Relaxed structures: MoVS3Se

In MoVS3Se, one S atom in 12 (site 2 of 3) was replaced by P or Bi. All runs used one cell of 24 atoms, in which the atoms and the lattice relaxed.

MoVS3Se (Pmm2), relaxed in HSE06+D3(BJ):
{"group": "Pmm2", "cell": {"a": 3.134, "b": 11.754, "c": 5.437}, "sites": [["Mo", "1c", 0.5, 0, 0.3187], ["Mo", "1d", 0.5, 0.5, 0.6625], ["S", "2g", 0, 0.1316, 0.1612], ["S", "2g", 0, 0.3731, 0.84], ["S", "2h", 0.5, 0.3739, 0.3243], ["Se", "2h", 0.5, 0.1347, 0.6729], ["V", "1a", 0, 0, 0.852], ["V", "1b", 0, 0.5, 0.1699]]}

P substituting for S (site 2 of 3) in MoVS3Se (Pmm2), 1 in 12, relaxed in r2SCAN+D3(BJ):
24
Lattice="6.4729 0 0 -3.2364 -0.0049 -5.6168 0 12.1142 0.0112" pbc="T T T"
S -0.003 1.514 -4.734
S 3.239 1.514 -4.734
V 0.174 6.049 -4.728
V 3.063 6.049 -4.728
S 0 10.573 -4.722
S 3.236 10.573 -4.722
P -1.618 5 -3.769
S -1.618 7.278 -3.762
Mo -1.618 12.096 -3.832
Mo 1.618 12.1 -3.832
S 1.618 4.524 -3.749
S 1.618 7.572 -3.734
Se 1.618 1.57 -1.869
Se 4.855 1.576 -1.876
Se 1.618 10.53 -1.854
Se 4.855 10.52 -1.858
Mo 1.618 6.041 -1.845
Mo 4.855 6.052 -1.672
S 0.011 4.517 -0.868
S 3.225 4.517 -0.868
S 0.018 7.585 -0.874
S 3.218 7.585 -0.874
V -0.003 12.103 -0.869
V 3.24 12.103 -0.869

P substituting for S (site 2 of 3) in MoVS3Se (Pmm2), 1 in 12, relaxed in rVV10:
24
Lattice="6.5674 0 0 -3.2837 -0.015 -5.6963 0 12.2353 0.0331" pbc="T T T"
S -0.003 1.527 -4.833
S 3.287 1.527 -4.833
S 0 10.663 -4.795
S 3.284 10.663 -4.795
V 0.166 6.101 -4.749
V 3.118 6.101 -4.749
Mo -1.642 12.209 -3.894
Mo 1.642 12.214 -3.895
S 1.642 4.557 -3.759
P -1.642 5.011 -3.771
S -1.642 7.371 -3.773
S 1.642 7.645 -3.749
Se 1.642 1.6 -1.928
Se 4.926 1.612 -1.942
Se 1.642 10.617 -1.886
Se 4.926 10.604 -1.892
Mo 1.642 6.098 -1.831
Mo 4.926 6.111 -1.66
V -0.006 12.223 -0.893
V 3.29 12.223 -0.893
S 0.011 4.555 -0.838
S 3.273 4.555 -0.838
S 0.019 7.665 -0.848
S 3.265 7.665 -0.848

P substituting for S (site 2 of 3) in MoVS3Se (Pmm2), 1 in 12, relaxed in HSE06+D3(BJ):
24
Lattice="6.3182 0 0 -3.1591 -0.0179 -5.4887 0 11.6565 0.0396" pbc="T T T"
S -0.011 1.517 -4.64
S 3.17 1.517 -4.64
V 0.162 5.805 -4.563
V 2.997 5.805 -4.563
S 0 10.093 -4.597
S 3.159 10.093 -4.597
S 1.58 4.271 -3.651
P -1.58 4.672 -3.653
S -1.58 7.091 -3.658
Mo -1.58 11.623 -3.738
Mo 1.58 11.638 -3.745
S 1.58 7.348 -3.639
Se 4.739 1.577 -1.861
Se 1.58 1.554 -1.833
Mo 1.58 5.812 -1.808
Se 1.58 10.09 -1.785
Se 4.739 10.065 -1.793
Mo 4.739 5.823 -1.635
S 0.017 4.304 -0.822
S 3.142 4.304 -0.822
S 0.027 7.34 -0.827
S 3.132 7.34 -0.827
V -0.014 11.648 -0.807
V 3.173 11.648 -0.807

Bi substituting for S (site 2 of 3) in MoVS3Se (Pmm2), 1 in 12, relaxed in r2SCAN+D3(BJ):
24
Lattice="6.3901 0 0 -3.1951 0.0126 -5.5376 0 12.4963 -0.0261" pbc="T T T"
S 0.008 1.484 -4.654
S 3.187 1.484 -4.654
S 0.003 10.927 -4.688
S 3.192 10.927 -4.688
V 0.002 6.425 -4.611
V 3.193 6.425 -4.611
S 1.598 7.873 -3.753
Mo -1.598 12.453 -3.795
Mo 1.598 12.457 -3.766
Bi -1.598 4.065 -3.742
S 1.598 4.89 -3.705
S -1.598 7.81 -3.732
Mo 4.793 6.344 -1.878
Se 1.598 10.831 -1.852
Se 4.793 10.859 -1.857
Se 4.793 1.547 -1.82
Se 1.598 1.588 -1.823
Mo 1.598 6.372 -1.831
S 0.03 4.851 -0.873
S 3.165 4.851 -0.873
S -0.028 7.868 -0.896
S 3.224 7.868 -0.896
V 0.027 12.452 -0.909
V 3.168 12.452 -0.909

Bi substituting for S (site 2 of 3) in MoVS3Se (Pmm2), 1 in 12, relaxed in rVV10:
24
Lattice="6.493 0 0 -3.2465 0.0214 -5.6247 0 12.672 -0.0461" pbc="T T T"
S 0.003 11.078 -4.778
S 3.244 11.078 -4.778
S 0.008 1.499 -4.72
S 3.239 1.499 -4.72
V 0.007 6.533 -4.698
V 3.239 6.533 -4.698
Mo -1.623 12.623 -3.866
Bi -1.623 4.129 -3.82
S 1.623 4.976 -3.779
S -1.623 7.927 -3.803
S 1.623 8.001 -3.823
Mo 1.623 12.627 -3.839
Mo 1.623 6.477 -1.876
Mo 4.87 6.451 -1.917
Se 1.623 10.966 -1.9
Se 4.87 10.992 -1.905
Se 1.623 1.614 -1.846
Se 4.87 1.574 -1.839
S 0.029 4.933 -0.906
S 3.217 4.933 -0.906
S -0.027 7.994 -0.922
S 3.273 7.994 -0.922
V 0.026 12.618 -0.941
V 3.22 12.618 -0.941

Bi substituting for S (site 2 of 3) in MoVS3Se (Pmm2), 1 in 12, relaxed in HSE06+D3(BJ) (doubtful: this method may have relaxed the cell to another structure than the given one):
24
Lattice="6.237 0 0 -3.1185 -0.015 -5.374 0 12.1607 0.0362" pbc="T T T"
S 0.027 1.448 -4.551
S 3.091 1.448 -4.551
S 0.001 10.576 -4.506
S 3.117 10.576 -4.506
V 0.02 6.26 -4.427
V 3.099 6.26 -4.427
Bi -1.559 3.713 -3.663
S -1.559 7.675 -3.585
S 1.559 7.725 -3.577
Mo -1.559 12.099 -3.633
Mo 1.559 12.094 -3.58
S 1.559 4.703 -3.528
Se 1.559 1.618 -1.794
Se 4.678 1.552 -1.779
Mo 4.678 6.169 -1.784
Mo 1.559 6.199 -1.694
Se 1.559 10.456 -1.736
Se 4.678 10.523 -1.743
V 0.056 12.108 -0.868
V 3.063 12.108 -0.868
S 0.028 4.663 -0.771
S 3.091 4.663 -0.771
S -0.044 7.718 -0.821
S 3.163 7.718 -0.821
